Relaxed structures: Pt7Cu

The amount of Sn in Pt7Cu was varied, by putting it in place of one Cu atom in cells of 64 and 32 atoms. In each cell the atoms and the lattice relaxed.

Sn substituting for Cu in Pt7Cu (Fm-3m), 12.5% Sn, relaxed in r2SCAN:
{"group": "Fm-3m", "cell": {"a": 15.65}, "sites": [["Cu", "4a", 0, 0, 0], ["Cu", "24d", 0, 0.25, 0.25], ["Pt", "8c", 0.25, 0.25, 0.25], ["Pt", "24e", 0, 0, 0.2493], ["Pt", "48h", 0, 0.1249, 0.1249], ["Pt", "48i", 0, 0.127, 0.373], ["Pt", "96k", 0.1253, 0.1253, 0.2495], ["Sn", "4b", 0, 0, 0.5]]}

Sn substituting for Cu in Pt7Cu (Fm-3m), 12.5% Sn, relaxed in PBEsol:
{"group": "Fm-3m", "cell": {"a": 15.565}, "sites": [["Cu", "4a", 0, 0, 0], ["Cu", "24d", 0, 0.25, 0.25], ["Pt", "8c", 0.25, 0.25, 0.25], ["Pt", "24e", 0, 0, 0.2493], ["Pt", "48h", 0, 0.1249, 0.1249], ["Pt", "48i", 0, 0.1271, 0.3729], ["Pt", "96k", 0.1253, 0.1253, 0.2495], ["Sn", "4b", 0, 0, 0.5]]}

Sn substituting for Cu in Pt7Cu (Fm-3m), 25% Sn, relaxed in r2SCAN:
{"group": "Pm-3m", "cell": {"a": 7.843}, "sites": [["Cu", "3d", 0, 0, 0.5], ["Pt", "1a", 0, 0, 0], ["Pt", "3c", 0, 0.5, 0.5], ["Pt", "12i", 0, 0.2488, 0.2488], ["Pt", "12j", 0.2463, 0.2463, 0.5], ["Sn", "1b", 0.5, 0.5, 0.5]]}

Sn substituting for Cu in Pt7Cu (Fm-3m), 25% Sn, relaxed in PBEsol:
{"group": "Pm-3m", "cell": {"a": 7.801}, "sites": [["Cu", "3d", 0, 0, 0.5], ["Pt", "1a", 0, 0, 0], ["Pt", "3c", 0, 0.5, 0.5], ["Pt", "12i", 0, 0.2488, 0.2488], ["Pt", "12j", 0.2461, 0.2461, 0.5], ["Sn", "1b", 0.5, 0.5, 0.5]]}

Sn substituting for Cu in Pt7Cu (Fm-3m), 25% Sn, relaxed in HSE06:
{"group": "Pm-3m", "cell": {"a": 7.821}, "sites": [["Cu", "3d", 0, 0, 0.5], ["Pt", "1a", 0, 0, 0], ["Pt", "3c", 0, 0.5, 0.5], ["Pt", "12i", 0, 0.2486, 0.2486], ["Pt", "12j", 0.2467, 0.2467, 0.5], ["Sn", "1b", 0.5, 0.5, 0.5]]}

Sn substituting for Cu in Pt7Cu (Fm-3m), 25% Sn, relaxed in HISS:
{"group": "Pm-3m", "cell": {"a": 7.797}, "sites": [["Cu", "3d", 0, 0, 0.5], ["Pt", "1a", 0, 0, 0], ["Pt", "3c", 0, 0.5, 0.5], ["Pt", "12i", 0, 0.2485, 0.2485], ["Pt", "12j", 0.247, 0.247, 0.5], ["Sn", "1b", 0.5, 0.5, 0.5]]}
